Relaxed structures: Ge2BiSbSe5

In Ge2BiSbSe5, every Se atom was replaced by S or Te. Each began in the structure of Ge2BiSbSe5, and the atoms and the lattice relaxed within its symmetry.

Ge2BiSbS5 (Cm), unstable to distortion according to a learned potential, relaxed in PBEsol:
{"group": "Cm", "cell": {"a": 12.233, "b": 5.454, "c": 8.616, "beta": 133.38}, "sites": [["Bi", "2a", 0.1832, 0.5, 0.7843], ["Ge", "2a", 0.0839, 0, 0.3645], ["Ge", "2a", 0.4856, 0, 0.975], ["S", "2a", 0.0083, 0, 0.0221], ["S", "2a", 0.0869, 0.5, 0.3819], ["S", "2a", 0.2271, 0, 0.8296], ["S", "2a", 0.3115, 0.5, 0.2091], ["S", "2a", 0.401, 0, 0.6112], ["Sb", "2a", 0.3126, 0, 0.2224]]}

Ge2BiSbTe5 (Cm), relaxed in r2SCAN:
{"group": "Cm", "cell": {"a": 13.714, "b": 6.132, "c": 9.69, "beta": 133.76}, "sites": [["Bi", "2a", 0.1775, 0.5, 0.7891], ["Ge", "2a", 0.0753, 0, 0.3516], ["Ge", "2a", 0.486, 0, 0.9711], ["Sb", "2a", 0.3195, 0, 0.2069], ["Te", "2a", 0.0069, 0, 0.0153], ["Te", "2a", 0.1024, 0.5, 0.4026], ["Te", "2a", 0.2229, 0, 0.8263], ["Te", "2a", 0.3126, 0.5, 0.2204], ["Te", "2a", 0.3969, 0, 0.6166]]}

Ge2BiSbS5 (Cm), held on the lattice of Ge2BiSbSe5, relaxed in r2SCAN:
{"group": "Cm", "cell": {"a": 12.873, "b": 5.759, "c": 9.09, "beta": 132.58}, "sites": [["Bi", "2a", 0.182, 0.5, 0.7904], ["Ge", "2a", 0.0577, 0, 0.3239], ["Ge", "2a", 0.4917, 0, 0.9709], ["S", "2a", 0.071, 0.5, 0.3847], ["S", "2a", 0.2409, 0, 0.8568], ["S", "2a", 0.3105, 0.5, 0.1886], ["S", "2a", 0.4298, 0, 0.6636], ["S", "2a", 0.4971, 0.5, 0.0216], ["Sb", "2a", 0.3194, 0, 0.1996]]}

Ge2BiSbS5 (Cm), held on the lattice of Ge2BiSbSe5, relaxed in PBEsol:
{"group": "Cm", "cell": {"a": 12.681, "b": 5.689, "c": 8.956, "beta": 133.97}, "sites": [["Bi", "2a", 0.1818, 0.5, 0.7877], ["Ge", "2a", 0.0712, 0, 0.3443], ["Ge", "2a", 0.4889, 0, 0.9689], ["S", "2a", 0.0034, 0, 0.0257], ["S", "2a", 0.0789, 0.5, 0.3865], ["S", "2a", 0.2341, 0, 0.8459], ["S", "2a", 0.3107, 0.5, 0.1972], ["S", "2a", 0.415, 0, 0.6385], ["Sb", "2a", 0.3161, 0, 0.2055]]}
